Relaxed structures: LaAlB2O6

In LaAlB2O6, one La atom in 4 was replaced by Ca, Ti or Y. All runs used one cell of 40 atoms, in which the atoms and the lattice relaxed.

LaAlB2O6 (R-3), relaxed in r2SCAN:
{"group": "R-3", "cell": {"a": 4.804, "c": 15.831}, "sites": [["Al", "3b", 0, 0, 0.5], ["B", "6c", 0, 0, 0.2341], ["La", "3a", 0, 0, 0], ["O", "18f", 0.0205, 0.4198, 0.9046]]}

LaAlB2O6 (R-3), relaxed in r2SCAN+D3(BJ):
{"group": "R-3", "cell": {"a": 4.796, "c": 15.75}, "sites": [["Al", "3b", 0, 0, 0.5], ["B", "6c", 0, 0, 0.2343], ["La", "3a", 0, 0, 0], ["O", "18f", 0.0202, 0.6003, 0.9048]]}

LaAlB2O6 (R-3), relaxed in HSEsol:
{"group": "R-3", "cell": {"a": 4.768, "c": 15.716}, "sites": [["Al", "3b", 0, 0, 0.5], ["B", "6c", 0, 0, 0.234], ["La", "3a", 0, 0, 0], ["O", "18f", 0.0204, 0.4177, 0.9047]]}

Ca substituting for La in LaAlB2O6 (R-3), 1 in 4, spin-polarized, relaxed in r2SCAN:
{"group": "R-3", "cell": {"a": 9.574, "c": 15.789}, "sites": [["Al", "3b", 0, 0, 0.5], ["Al", "9d", 0, 0.5, 0.5], ["B", "6c", 0, 0, 0.2334], ["B", "18f", 0.0021, 0.5007, 0.765], ["Ca", "3a", 0, 0, 0], ["La", "9e", 0, 0.5, 0], ["O", "18f", 0.0101, 0.2073, 0.0931], ["O", "18f", 0.011, 0.7071, 0.0976], ["O", "18f", 0.0335, 0.1569, 0.7621], ["O", "18f", 0.0433, 0.8659, 0.5719]]}

Ca substituting for La in LaAlB2O6 (R-3), 1 in 4, spin-polarized, relaxed in PBEsol:
{"group": "R-3", "cell": {"a": 9.559, "c": 15.746}, "sites": [["Al", "3b", 0, 0, 0.5], ["Al", "9d", 0, 0.5, 0.5], ["B", "6c", 0, 0, 0.2335], ["B", "18f", 0.0021, 0.5005, 0.765], ["Ca", "3a", 0, 0, 0], ["La", "9e", 0, 0.5, 0], ["O", "18f", 0.0099, 0.2054, 0.093], ["O", "18f", 0.011, 0.7052, 0.0972], ["O", "18f", 0.0314, 0.1569, 0.7618], ["O", "18f", 0.0412, 0.8639, 0.5721]]}

Ca substituting for La in LaAlB2O6 (R-3), 1 in 4, spin-polarized, relaxed in r2SCAN+D3(BJ):
{"group": "R-3", "cell": {"a": 9.556, "c": 15.711}, "sites": [["Al", "3b", 0, 0, 0.5], ["Al", "9d", 0, 0.5, 0.5], ["B", "6c", 0, 0, 0.2335], ["B", "18f", 0.0022, 0.5007, 0.7648], ["Ca", "3a", 0, 0, 0], ["La", "9e", 0, 0.5, 0], ["O", "18f", 0.0099, 0.2071, 0.0927], ["O", "18f", 0.0109, 0.707, 0.0976], ["O", "18f", 0.0337, 0.157, 0.762], ["O", "18f", 0.0433, 0.866, 0.572]]}

Ti substituting for La in LaAlB2O6 (R-3), 1 in 4, spin-polarized, relaxed in r2SCAN:
{"group": "R-3", "cell": {"a": 9.479, "c": 15.614}, "sites": [["Al", "3b", 0, 0, 0.5], ["Al", "9d", 0, 0.5, 0.5], ["B", "6c", 0, 0, 0.2314], ["B", "18f", 0.007, 0.509, 0.7619], ["La", "9e", 0, 0.5, 0], ["O", "18f", 0.0061, 0.6972, 0.1021], ["O", "18f", 0.0146, 0.1937, 0.0816], ["O", "18f", 0.0313, 0.1572, 0.7639], ["O", "18f", 0.0468, 0.8642, 0.5728], ["Ti", "3a", 0, 0, 0]]}

Ti substituting for La in LaAlB2O6 (R-3), 1 in 4, spin-polarized, relaxed in PBEsol:
{"group": "R-3", "cell": {"a": 9.467, "c": 15.554}, "sites": [["Al", "3b", 0, 0, 0.5], ["Al", "9d", 0, 0.5, 0.5], ["B", "6c", 0, 0, 0.2314], ["B", "18f", 0.0072, 0.509, 0.7617], ["La", "9e", 0, 0.5, 0], ["O", "18f", 0.0059, 0.6957, 0.1014], ["O", "18f", 0.0141, 0.192, 0.0815], ["O", "18f", 0.0291, 0.1571, 0.7637], ["O", "18f", 0.0454, 0.8627, 0.573], ["Ti", "3a", 0, 0, 0]]}

Ti substituting for La in LaAlB2O6 (R-3), 1 in 4, spin-polarized, relaxed in r2SCAN+D3(BJ):
{"group": "R-3", "cell": {"a": 9.463, "c": 15.537}, "sites": [["Al", "3b", 0, 0, 0.5], ["Al", "9d", 0, 0.5, 0.5], ["B", "6c", 0, 0, 0.2317], ["B", "18f", 0.007, 0.5088, 0.7618], ["La", "9e", 0, 0.5, 0], ["O", "18f", 0.0062, 0.6974, 0.102], ["O", "18f", 0.0141, 0.1935, 0.0816], ["O", "18f", 0.0317, 0.1574, 0.7636], ["O", "18f", 0.0467, 0.8642, 0.5728], ["Ti", "3a", 0, 0, 0]]}

Y substituting for La in LaAlB2O6 (R-3), 1 in 4, relaxed in r2SCAN:
{"group": "R-3", "cell": {"a": 9.552, "c": 15.728}, "sites": [["Al", "3b", 0, 0, 0.5], ["Al", "9d", 0, 0.5, 0.5], ["B", "6c", 0, 0, 0.2332], ["B", "18f", 0.0025, 0.503, 0.7645], ["La", "9e", 0, 0.5, 0], ["O", "18f", 0.0091, 0.7041, 0.099], ["O", "18f", 0.0115, 0.2029, 0.0892], ["O", "18f", 0.0329, 0.1569, 0.7626], ["O", "18f", 0.0439, 0.8648, 0.5717], ["Y", "3a", 0, 0, 0]]}

Y substituting for La in LaAlB2O6 (R-3), 1 in 4, relaxed in PBEsol:
{"group": "R-3", "cell": {"a": 9.54, "c": 15.674}, "sites": [["Al", "3b", 0, 0, 0.5], ["Al", "9d", 0, 0.5, 0.5], ["B", "6c", 0, 0, 0.2332], ["B", "18f", 0.0025, 0.5029, 0.7644], ["La", "9e", 0, 0.5, 0], ["O", "18f", 0.009, 0.7024, 0.0985], ["O", "18f", 0.0112, 0.2013, 0.0891], ["O", "18f", 0.0308, 0.1569, 0.7624], ["O", "18f", 0.0421, 0.8632, 0.572], ["Y", "3a", 0, 0, 0]]}

Y substituting for La in LaAlB2O6 (R-3), 1 in 4, relaxed in r2SCAN+D3(BJ):
{"group": "R-3", "cell": {"a": 9.536, "c": 15.652}, "sites": [["Al", "3b", 0, 0, 0.5], ["Al", "9d", 0, 0.5, 0.5], ["B", "6c", 0, 0, 0.2334], ["B", "18f", 0.0025, 0.5029, 0.7644], ["La", "9e", 0, 0.5, 0], ["O", "18f", 0.0091, 0.7042, 0.0989], ["O", "18f", 0.0112, 0.2028, 0.0891], ["O", "18f", 0.0332, 0.1571, 0.7624], ["O", "18f", 0.0438, 0.8649, 0.5718], ["Y", "3a", 0, 0, 0]]}

Y substituting for La in LaAlB2O6 (R-3), 1 in 4, relaxed in HSEsol:
{"group": "R-3", "cell": {"a": 9.483, "c": 15.608}, "sites": [["Al", "3b", 0, 0, 0.5], ["Al", "9d", 0, 0.5, 0.5], ["B", "6c", 0, 0, 0.233], ["B", "18f", 0.0026, 0.503, 0.7646], ["La", "9e", 0, 0.5, 0], ["O", "18f", 0.009, 0.7032, 0.0988], ["O", "18f", 0.0113, 0.202, 0.0892], ["O", "18f", 0.0319, 0.157, 0.7625], ["O", "18f", 0.043, 0.864, 0.5718], ["Y", "3a", 0, 0, 0]]}

Y substituting for La in LaAlB2O6 (R-3), 1 in 4, relaxed in HSE06:
{"group": "R-3", "cell": {"a": 9.531, "c": 15.769}, "sites": [["Al", "3b", 0, 0, 0.5], ["Al", "9d", 0, 0.5, 0.5], ["B", "6c", 0, 0, 0.2329], ["B", "18f", 0.0026, 0.5032, 0.7647], ["La", "9e", 0, 0.5, 0], ["O", "18f", 0.0091, 0.7034, 0.0988], ["O", "18f", 0.0119, 0.2025, 0.0893], ["O", "18f", 0.0317, 0.1566, 0.7628], ["O", "18f", 0.0435, 0.8642, 0.5718], ["Y", "3a", 0, 0, 0]]}
